Relaxed structures: MnFeCo2Ni6

In MnFeCo2Ni6, every Ni atom was replaced by Pd or Pt. Each began in the structure of MnFeCo2Ni6, and the atoms and the lattice relaxed within its symmetry.

MnFeCo2Ni6 (P21/m), spin-polarized, relaxed in PBEsol:
{"group": "P2_1/m", "cell": {"a": 7.822, "b": 3.472, "c": 7.855, "beta": 90.34}, "sites": [["Co", "2e", 0.0015, 0.75, 0.2506], ["Co", "2e", 0.4035, 0.75, 0.4507], ["Fe", "2e", 0.1983, 0.25, 0.3468], ["Mn", "2e", 0.3904, 0.25, 0.9448], ["Ni", "2e", 0.0965, 0.25, 0.0502], ["Ni", "2e", 0.1003, 0.75, 0.5481], ["Ni", "2e", 0.1977, 0.75, 0.8469], ["Ni", "2e", 0.298, 0.25, 0.6441], ["Ni", "2e", 0.2986, 0.75, 0.1497], ["Ni", "2e", 0.4994, 0.75, 0.7478]]}

MnFeCo2Pd6 (P21/m), spin-polarized, relaxed in r2SCAN:
{"group": "P2_1/m", "cell": {"a": 8.424, "b": 3.86, "c": 8.66, "beta": 92.05}, "sites": [["Co", "2e", 0.252, 0.75, 0.0027], ["Co", "2e", 0.446, 0.75, 0.6032], ["Fe", "2e", 0.3458, 0.25, 0.8088], ["Mn", "2e", 0.0568, 0.75, 0.3902], ["Pd", "2e", 0.0591, 0.25, 0.9039], ["Pd", "2e", 0.1535, 0.25, 0.2037], ["Pd", "2e", 0.157, 0.75, 0.7028], ["Pd", "2e", 0.2594, 0.25, 0.5065], ["Pd", "2e", 0.3683, 0.75, 0.3062], ["Pd", "2e", 0.4578, 0.25, 0.1011]]}

MnFeCo2Pt6 (P21/m), spin-polarized, not the ground state, relaxed in r2SCAN:
{"group": "P2_1/m", "cell": {"a": 8.566, "b": 3.826, "c": 8.697, "beta": 91.25}, "sites": [["Co", "2e", 0.2542, 0.75, 0.9998], ["Co", "2e", 0.4458, 0.75, 0.6041], ["Fe", "2e", 0.3501, 0.25, 0.7991], ["Mn", "2e", 0.0555, 0.75, 0.3919], ["Pt", "2e", 0.0608, 0.25, 0.9025], ["Pt", "2e", 0.1523, 0.25, 0.2024], ["Pt", "2e", 0.1548, 0.75, 0.6999], ["Pt", "2e", 0.2596, 0.25, 0.5036], ["Pt", "2e", 0.3648, 0.75, 0.3049], ["Pt", "2e", 0.4539, 0.25, 0.0994]]}

MnFeCo2Pd6 (P21/m), held on the lattice of MnFeCo2Ni6, spin-polarized, relaxed in PBEsol:
{"group": "P2_1/m", "cell": {"a": 7.822, "b": 3.472, "c": 7.855, "beta": 90.34}, "sites": [["Co", "2e", 0.0038, 0.75, 0.2534], ["Co", "2e", 0.3994, 0.75, 0.4504], ["Fe", "2e", 0.1953, 0.25, 0.3482], ["Mn", "2e", 0.4021, 0.25, 0.95], ["Pd", "2e", 0.0998, 0.25, 0.0545], ["Pd", "2e", 0.1007, 0.75, 0.5445], ["Pd", "2e", 0.2034, 0.75, 0.8478], ["Pd", "2e", 0.3, 0.75, 0.155], ["Pd", "2e", 0.3047, 0.25, 0.6395], ["Pd", "2e", 0.4944, 0.25, 0.2554]]}

MnFeCo2Pd6 (P21/m), held on the lattice of MnFeCo2Ni6, spin-polarized, relaxed in r2SCAN (doubtful):
{"group": "P2_1/m", "cell": {"a": 7.918, "b": 3.504, "c": 7.935, "beta": 90.3}, "sites": [["Co", "2e", 0.0029, 0.75, 0.2537], ["Co", "2e", 0.4006, 0.75, 0.4492], ["Fe", "2e", 0.1961, 0.25, 0.3469], ["Mn", "2e", 0.3958, 0.25, 0.946], ["Pd", "2e", 0.0982, 0.25, 0.0553], ["Pd", "2e", 0.1007, 0.75, 0.5433], ["Pd", "2e", 0.2008, 0.75, 0.8456], ["Pd", "2e", 0.2995, 0.75, 0.1539], ["Pd", "2e", 0.304, 0.25, 0.6364], ["Pd", "2e", 0.4955, 0.25, 0.2563]]}
